Relaxed structures: Ca3PdGa3Ge2

Biaxial strain was applied to Ca3PdGa3Ge2 in the (0001) plane. Positive strain is tensile. Indices refer to the conventional cell of the ordered crystal (P-62m). The atoms and the rest of the lattice relaxed, so that the only stress is the imposed one.

Ca3PdGa3Ge2 (P-62m), relaxed in PBEsol (Quantum ESPRESSO):
{"group": "P-62m", "cell": {"a": 6.904, "c": 4.308}, "sites": [["Ca", "3f", 0, 0.5773, 0], ["Ga", "3g", 0, 0.2352, 0.5], ["Ge", "2d", "1/3", "2/3", 0.5], ["Pd", "1a", 0, 0, 0]]}

Ca3PdGa3Ge2 (P-62m), +1% biaxial strain in the (0001) plane, relaxed in r2SCAN (VASP):
{"group": "P-62m", "cell": {"a": 7.035, "c": 4.328}, "sites": [["Ca", "3f", 0, 0.5786, 0], ["Ga", "3g", 0, 0.2341, 0.5], ["Ge", "2d", "1/3", "2/3", 0.5], ["Pd", "1a", 0, 0, 0]]}

Ca3PdGa3Ge2 (P-62m), +1% biaxial strain in the (0001) plane, relaxed in PBEsol (Quantum ESPRESSO):
{"group": "P-62m", "cell": {"a": 6.973, "c": 4.281}, "sites": [["Ca", "3f", 0, 0.5783, 0], ["Ga", "3g", 0, 0.2352, 0.5], ["Ge", "2d", "1/3", "2/3", 0.5], ["Pd", "1a", 0, 0, 0]]}

Ca3PdGa3Ge2 (P-62m), +2% biaxial strain in the (0001) plane, relaxed in r2SCAN (VASP):
{"group": "P-62m", "cell": {"a": 7.105, "c": 4.304}, "sites": [["Ca", "3f", 0, 0.5796, 0], ["Ga", "3g", 0, 0.2343, 0.5], ["Ge", "2d", "1/3", "2/3", 0.5], ["Pd", "1a", 0, 0, 0]]}

Ca3PdGa3Ge2 (P-62m), +2% biaxial strain in the (0001) plane, relaxed in PBEsol (Quantum ESPRESSO):
{"group": "P-62m", "cell": {"a": 7.043, "c": 4.256}, "sites": [["Ca", "3f", 0, 0.5792, 0], ["Ga", "3g", 0, 0.2352, 0.5], ["Ge", "2d", "1/3", "2/3", 0.5], ["Pd", "1a", 0, 0, 0]]}

Ca3PdGa3Ge2 (P-62m), +3% biaxial strain in the (0001) plane, relaxed in r2SCAN (VASP):
{"group": "P-62m", "cell": {"a": 7.175, "c": 4.278}, "sites": [["Ca", "3f", 0, 0.5804, 0], ["Ga", "3g", 0, 0.2345, 0.5], ["Ge", "2d", "1/3", "2/3", 0.5], ["Pd", "1a", 0, 0, 0]]}

Ca3PdGa3Ge2 (P-62m), +3% biaxial strain in the (0001) plane, relaxed in PBEsol (Quantum ESPRESSO):
{"group": "P-62m", "cell": {"a": 7.112, "c": 4.229}, "sites": [["Ca", "3f", 0, 0.5802, 0], ["Ga", "3g", 0, 0.2353, 0.5], ["Ge", "2d", "1/3", "2/3", 0.5], ["Pd", "1a", 0, 0, 0]]}

Ca3PdGa3Ge2 (P-62m), +3% biaxial strain in the (0001) plane, other dimensions held, relaxed in r2SCAN (VASP):
{"group": "P-62m", "cell": {"a": 7.175, "c": 4.354}, "sites": [["Ca", "3f", 0, 0.5803, 0], ["Ga", "3g", 0, 0.2331, 0.5], ["Ge", "2d", "1/3", "2/3", 0.5], ["Pd", "1a", 0, 0, 0]]}

Ca3PdGa3Ge2 (P-62m), +3% biaxial strain in the (0001) plane, other dimensions held, relaxed in PBEsol (Quantum ESPRESSO):
{"group": "P-62m", "cell": {"a": 7.112, "c": 4.307}, "sites": [["Ca", "3f", 0, 0.5798, 0], ["Ga", "3g", 0, 0.2338, 0.5], ["Ge", "2d", "1/3", "2/3", 0.5], ["Pd", "1a", 0, 0, 0]]}
